Relaxed structures: WMo2ReS8

In WMo2ReS8, every Mo atom was replaced by Ti or V. Each began in the structure of WMo2ReS8, and the atoms and the lattice relaxed within its symmetry.

WV2ReS8 (P-6m2), held on the lattice of WMo2ReS8, spin-polarized, relaxed in PBE+D3(BJ) (GPAW):
{"group": "P-6m2", "cell": {"a": 3.147, "c": 24.019}, "sites": [["Re", "1e", "2/3", "1/3", 0], ["S", "2h", "1/3", "2/3", 0.0647], ["S", "2h", "1/3", "2/3", 0.4342], ["S", "2i", "2/3", "1/3", 0.1824], ["S", "2i", "2/3", "1/3", 0.3063], ["V", "2h", "1/3", "2/3", 0.2446], ["W", "1f", "2/3", "1/3", 0.5]]}
